Relaxed structures: MgZn3O4

The amount of Al in MgZn3O4 was varied, by putting it in place of one Zn atom (site 2 of 3) in cells of 32 and 16 atoms. In each cell the atoms and the lattice relaxed.

Al substituting for Zn (site 2 of 3) in MgZn3O4 (Pm), 8.33% Al, relaxed in PBEsol (VASP):
32
Lattice="-5.1972 0 5.6164 5.1948 0 5.6142 -5.196 6.5008 0.0011" pbc="T T T"
O -4.573 4.892 0.938
O -1.992 3.251 1.848
Zn 0.004 0 1.88
Al -2.588 0 3.74
O 0.61 0 3.748
Zn 2.6 0 3.736
O 0.621 3.25 3.748
O -4.575 3.251 3.749
Zn -2.586 3.265 3.726
O -2.044 1.48 4.613
O -7.24 5.021 4.614
Zn -5.188 1.624 4.677
Zn 0.006 1.627 4.676
Zn -5.19 4.874 4.677
O -1.968 4.877 4.702
Zn 0.008 4.877 4.676
O 0.616 1.623 6.549
O -4.574 1.609 6.554
Mg -2.592 1.618 6.557
Mg 2.594 1.624 6.567
Mg -7.788 4.883 6.559
O -4.58 4.878 6.55
Mg -2.602 4.877 6.568
O -1.976 0 7.483
Zn -0.01 0 7.487
Zn -5.205 3.244 7.485
O -1.993 3.25 7.463
Zn -0.009 3.257 7.484
O 3.139 0 7.637
Zn -2.587 3.236 9.341
O 0.799 0 9.353
O -1.969 1.624 10.317

Al substituting for Zn (site 2 of 3) in MgZn3O4 (Pm), 16.7% Al, relaxed in PBEsol (VASP):
16
Lattice="-5.2042 3.2506 0.0085 5.2042 3.2506 -0.0085 0.0092 -3.2506 -5.6088" pbc="T T T"
O 0.625 -1.634 -4.677
Mg -2.596 1.615 -4.659
O 0.625 1.634 -4.677
Mg 2.608 1.635 -4.667
O -1.97 0 -3.738
Zn 0.007 0 -3.742
Zn 0.004 3.251 -3.735
O 3.143 0 -3.61
O 0.81 0 -1.873
Al -2.583 3.251 -1.872
O 0.626 3.251 -1.865
Zn 2.604 3.251 -1.888
O 3.169 1.486 -0.997
O -2.035 1.765 -0.989
Zn 0.01 1.619 -0.945
Zn 0.01 4.882 -0.945
